TaWSn2S8 (Pmm2)

TaWSn2S8 was derived from TaMoSn2S8 (Pmm2; itself made from MoS2 by substitution) by replacing Mo by W.

Method
r2SCAN+D3(BJ): meta-GGA DFT (VASP), gave the structure
PBE+D3(BJ): plane-wave DFT (VASP), relaxed for itself
LDA: plane-wave DFT (Quantum ESPRESSO), at the r2SCAN+D3(BJ) geometry

Computing times, on virtual CPUs of a shared server
Method | k-points | One run
r2SCAN+D3(BJ) (VASP) | 9×3×5 | not given
r2SCAN+D3(BJ) (GPAW) | 9×3×5 | 6 min on 8 CPUs
PBE+D3(BJ) (VASP) | 9×3×5 | not given
LDA (Quantum ESPRESSO) | 9×3×5 | not given
r2SCAN+rVV10 (VASP) | 9×3×5 | not given
One run is the wall time to compute the 12-atom cell from scratch, at fixed geometry with those k-points, plus any analysis of its bands, orbitals and charges, which differs between methods.

The density of states is a broadened average over interpolated bands, and can be 20% or more from the value at the Fermi level itself. The formation energy's elemental references include the S8 molecule.

Structure
data_TaWSn2S8
_symmetry_space_group_name_H-M 'Pmm2'
_symmetry_Int_Tables_number 25
_cell_length_a 3.418
_cell_length_b 12.06
_cell_length_c 6.21
_cell_angle_alpha 90
_cell_angle_beta 90
_cell_angle_gamma 90
loop_
_atom_site_label
_atom_site_fract_x
_atom_site_fract_y
_atom_site_fract_z
S1 0.5 0.375 0.8009
S2 0 0.1281 0.6911
S3 0 0.3715 0.3686
S4 0.5 0.1308 0.1415
W1 0 0.5 0.6617
Sn1 0 0 0.3318
Sn2 0.5 0.5 0.1664
Ta1 0.5 0 0.8358

Properties
Method | Formation energy (eV/atom) | Volume per atom (Å³) | Density of states within 0.4 eV of E_F (states/eV per atom)
r2SCAN+D3(BJ) | −0.540 | 21.33 | 0.30
PBE+D3(BJ) | −0.511 | 20.78 | 0.36
LDA | n/a | n/a | 0.39

It has no band gap in r2SCAN+D3(BJ), and the states at the Fermi level are mainly Ta d, W d and S p.